Relaxed structures: Si

The amount of P in strained Si was varied, by putting it in place of one Si atom in cells of 32, 16 and 8 atoms. In each cell the atoms and the lattice normal to the strained plane relaxed.

P substituting for Si in Si (R-3m), under -2% of biaxial strain in the (111) plane, 3.12% P, relaxed in PBEsol (VASP):
{"group": "R3m", "cell": {"a": 15.066, "c": 9.498}, "sites": [["P", "3a", 0, 0, 0.2517], ["Si", "3a", 0, 0, 0.4972], ["Si", "9b", 0.001, 0.5005, 0.4989], ["Si", "9b", 0.0825, 0.1651, 0.9181], ["Si", "9b", 0.0827, 0.1653, 0.1656], ["Si", "9b", 0.1665, 0.0833, 0.8304], ["Si", "9b", 0.1667, 0.3334, 0.5848], ["Si", "9b", 0.1672, 0.0836, 0.5831], ["Si", "18c", 0.0831, 0.4157, 0.1655], ["Si", "18c", 0.0848, 0.4169, 0.9193]]}

P substituting for Si in Si (R-3m), under -2% of biaxial strain in the (111) plane, 6.25% P, relaxed in PBEsol (VASP):
{"group": "R3m", "cell": {"a": 7.533, "c": 18.966}, "sites": [["P", "3a", 0, 0, 0.3737], ["Si", "3a", 0, 0, 0.2496], ["Si", "3a", 0, 0, 0.7516], ["Si", "3a", 0, 0, 0.8746], ["Si", "9b", 0.0012, 0.5006, 0.751], ["Si", "9b", 0.0029, 0.5014, 0.3738], ["Si", "9b", 0.167, 0.3341, 0.5841], ["Si", "9b", 0.1678, 0.3356, 0.208]]}

P substituting for Si in Si (R-3m), under -2% of biaxial strain in the (111) plane, 12.5% P, relaxed in PBEsol (VASP):
{"group": "R3m", "cell": {"a": 7.533, "c": 9.422}, "sites": [["P", "3a", 0, 0, 0.7481], ["Si", "3a", 0, 0, 0.5001], ["Si", "9b", 0, 0.5, 0.5018], ["Si", "9b", 0.1667, 0.3335, 0.0822]]}
